Relaxed structures: HfTiAuN

Films of HfTiAuN with (001) faces were cut to different thicknesses. Each has the bulk's composition, and bare surfaces. Indices refer to the conventional cell of the ordered crystal (Cmcm). The in-plane lattice was held at the bulk's, and all atoms relaxed.

HfTiAuN (Cmcm), relaxed in r2SCAN (VASP):
{"group": "Cmcm", "cell": {"a": 3.119, "b": 17.015, "c": 4.319}, "sites": [["Au", "4c", 0, 0.4503, 0.75], ["Hf", "4c", 0, 0.1119, 0.75], ["N", "4c", 0, 0.2983, 0.25], ["Ti", "4c", 0, 0.2839, 0.75]]}

HfTiAuN (Cmcm), relaxed in PBEsol (Quantum ESPRESSO):
{"group": "Cmcm", "cell": {"a": 3.097, "b": 16.893, "c": 4.295}, "sites": [["Au", "4c", 0, 0.4504, 0.75], ["Hf", "4c", 0, 0.1113, 0.75], ["N", "4c", 0, 0.2978, 0.25], ["Ti", "4c", 0, 0.2833, 0.75]]}

The (001) surface of HfTiAuN (Cmcm), 4.3 Å film, relaxed in r2SCAN (VASP):
8
Lattice="8.6502 0.0022 0 -0.5631 3.0678 0 0 0 15.1468" pbc="T T F"
Au 0.435 1.665 6.182
N 5.205 0.955 6.506
Ti 3.514 2.231 6.571
Hf 6.344 2.75 6.905
Hf 1.743 0.32 8.242
Ti 4.573 0.839 8.576
N 2.882 2.115 8.641
Au 7.652 1.404 8.965

The (001) surface of HfTiAuN (Cmcm), 4.3 Å film, relaxed in PBEsol (Quantum ESPRESSO):
8
Lattice="8.5867 0.002 0 -0.559 3.0456 0 0 0 15.1468" pbc="T T F"
Au 0.447 1.656 6.198
N 5.132 0.942 6.516
Ti 3.483 2.213 6.579
Hf 6.305 2.731 6.884
Hf 1.723 0.316 8.263
Ti 4.544 0.834 8.568
N 2.896 2.106 8.631
Au 7.58 1.391 8.949

The (001) surface of HfTiAuN (Cmcm), 6.4 Å film, relaxed in r2SCAN (VASP):
12
Lattice="8.6502 0.0022 0 -0.5631 3.0678 0 0 0 17.2937" pbc="T T F"
N 5.025 0.922 6.431
Au 0.57 1.69 6.353
Ti 3.378 2.206 6.643
Hf 6.212 2.726 6.668
Hf 1.747 0.321 8.647
Ti 4.697 0.862 8.647
Au 7.632 1.401 8.647
N 3.007 2.137 8.647
Hf 6.212 2.726 10.626
Ti 3.378 2.206 10.651
N 5.025 0.922 10.863
Au 0.57 1.69 10.941

The (001) surface of HfTiAuN (Cmcm), 6.4 Å film, relaxed in PBEsol (Quantum ESPRESSO):
12
Lattice="8.5867 0.002 0 -0.559 3.0456 0 0 0 17.2937" pbc="T T F"
Au 0.563 1.677 6.361
N 4.975 0.913 6.451
Ti 3.36 2.191 6.654
Hf 6.18 2.708 6.662
Hf 1.725 0.317 8.647
Ti 4.654 0.854 8.647
Au 7.572 1.39 8.647
N 2.999 2.125 8.647
Ti 3.36 2.191 10.64
Hf 6.18 2.708 10.632
N 4.975 0.913 10.843
Au 0.563 1.677 10.932

The (001) surface of HfTiAuN (Cmcm), 8.6 Å film, relaxed in r2SCAN (VASP):
16
Lattice="8.6502 0.0022 0 -0.5631 3.0678 0 0 0 19.4405" pbc="T T F"
N 5.01 0.92 6.408
Au 0.547 1.686 6.367
Ti 3.375 2.205 6.64
Hf 6.189 2.722 6.635
Hf 1.803 0.331 8.585
Au 7.557 1.387 8.644
Ti 4.746 0.871 8.664
N 3.046 2.145 8.672
N 5.041 0.925 10.768
Au 0.53 1.683 10.797
Ti 3.341 2.199 10.777
Hf 6.284 2.739 10.855
Hf 1.898 0.348 12.805
Ti 4.712 0.865 12.8
N 3.077 2.15 13.033
Au 7.54 1.384 13.073

The (001) surface of HfTiAuN (Cmcm), 8.6 Å film, relaxed in PBEsol (Quantum ESPRESSO):
16
Lattice="8.5867 0.002 0 -0.559 3.0456 0 0 0 19.4405" pbc="T T F"
N 4.963 0.911 6.441
Au 0.54 1.673 6.377
Hf 6.162 2.705 6.636
Ti 3.36 2.191 6.66
Hf 1.78 0.327 8.595
Au 7.503 1.377 8.648
Ti 4.701 0.863 8.672
N 3.037 2.132 8.675
N 4.991 0.916 10.766
Au 0.525 1.67 10.793
Ti 3.326 2.185 10.769
Hf 6.248 2.721 10.846
Hf 1.866 0.343 12.804
Ti 4.668 0.857 12.781
N 3.065 2.137 13
Au 7.488 1.374 13.063
